Relaxed structures: ZrRuTe

In ZrRuTe, every Zr atom was replaced by Ti or Hf. Each began in the structure of ZrRuTe, and the atoms and the lattice relaxed within its symmetry.

ZrRuTe (F-43m), relaxed in LDA (ABINIT):
{"group": "F-43m", "cell": {"a": 6.212}, "sites": [["Ru", "4c", 0.25, 0.25, 0.25], ["Te", "4b", 0, 0, 0.5], ["Zr", "4a", 0, 0, 0]]}

ZrRuTe (F-43m), relaxed in WC (SIESTA):
{"group": "F-43m", "cell": {"a": 6.293}, "sites": [["Ru", "4c", 0.25, 0.25, 0.25], ["Te", "4b", 0, 0, 0.5], ["Zr", "4a", 0, 0, 0]]}

HfRuTe (F-43m), relaxed in PBEsol (Quantum ESPRESSO) (doubtful: two programs disagree under PBEsol):
{"group": "F-43m", "cell": {"a": 6.242}, "sites": [["Hf", "4a", 0, 0, 0], ["Ru", "4c", 0.25, 0.25, 0.25], ["Te", "4b", 0, 0, 0.5]]}

HfRuTe (F-43m), relaxed in LDA (ABINIT):
{"group": "F-43m", "cell": {"a": 6.17}, "sites": [["Hf", "4a", 0, 0, 0], ["Ru", "4c", 0.25, 0.25, 0.25], ["Te", "4b", 0, 0, 0.5]]}

HfRuTe (F-43m), relaxed in WC (SIESTA):
{"group": "F-43m", "cell": {"a": 6.263}, "sites": [["Hf", "4a", 0, 0, 0], ["Ru", "4c", 0.25, 0.25, 0.25], ["Te", "4b", 0, 0, 0.5]]}

TiRuTe (F-43m), held on the lattice of ZrRuTe, relaxed in r2SCAN (VASP):
{"group": "F-43m", "cell": {"a": 6.294}, "sites": [["Ru", "4c", 0.25, 0.25, 0.25], ["Te", "4b", 0, 0, 0.5], ["Ti", "4a", 0, 0, 0]]}

TiRuTe (F-43m), held on the lattice of ZrRuTe, relaxed in PBEsol (Quantum ESPRESSO):
{"group": "F-43m", "cell": {"a": 6.255}, "sites": [["Ru", "4c", 0.25, 0.25, 0.25], ["Te", "4b", 0, 0, 0.5], ["Ti", "4a", 0, 0, 0]]}

TiRuTe (F-43m), held on the lattice of ZrRuTe, relaxed in LDA (ABINIT):
{"group": "F-43m", "cell": {"a": 6.212}, "sites": [["Ru", "4c", 0.25, 0.25, 0.25], ["Te", "4b", 0, 0, 0.5], ["Ti", "4a", 0, 0, 0]]}

TiRuTe (F-43m), held on the lattice of ZrRuTe, relaxed in WC (SIESTA):
{"group": "F-43m", "cell": {"a": 6.293}, "sites": [["Ru", "4c", 0.25, 0.25, 0.25], ["Te", "4b", 0, 0, 0.5], ["Ti", "4a", 0, 0, 0]]}
